Relaxed structures: Sb2SeTe2

Biaxial strain was applied to a sheet of Sb2SeTe2 in its plane. Positive strain is tensile. Only the atoms relaxed in the strained cells.

A sheet of Sb2SeTe2, +1.2% biaxial strain in its plane, relaxed in PBE:
5
Lattice="4.2825 0 0 -2.1413 3.7088 0 0 0 20.0323" pbc="T T F"
Te 0 2.473 6.511
Sb 2.141 1.236 8.231
Se 0 0 10.016
Sb 0 2.473 11.802
Te 2.141 1.236 13.521

A sheet of Sb2SeTe2, +2.4% biaxial strain in its plane, relaxed in PBE:
5
Lattice="4.3333 0 0 -2.1667 3.7528 0 0 0 20.0323" pbc="T T F"
Te 0 2.502 6.553
Sb 2.167 1.251 8.252
Se 0 0 10.016
Sb 0 2.502 11.78
Te 2.167 1.251 13.479

A sheet of Sb2SeTe2, +4.8% biaxial strain in its plane, relaxed in PBE:
5
Lattice="4.4349 0 0 -2.2174 3.8407 0 0 0 20.0323" pbc="T T F"
Te 0 2.56 6.637
Sb 2.217 1.28 8.296
Se 0 0 10.016
Sb 0 2.56 11.736
Te 2.217 1.28 13.395
